Relaxed structures: Co3Pt2Mn

In Co3Pt2Mn, every Co atom was replaced by Fe or Ni. Each began in the structure of Co3Pt2Mn, and the atoms and the lattice relaxed within its symmetry.

Co3Pt2Mn (P4/mmm), spin-polarized, relaxed in PBEsol (VASP):
{"group": "P4/mmm", "cell": {"a": 2.698, "c": 10.002}, "sites": [["Co", "1a", 0, 0, 0], ["Co", "2g", 0, 0, 0.3596], ["Mn", "1d", 0.5, 0.5, 0.5], ["Pt", "2h", 0.5, 0.5, 0.1782]]}
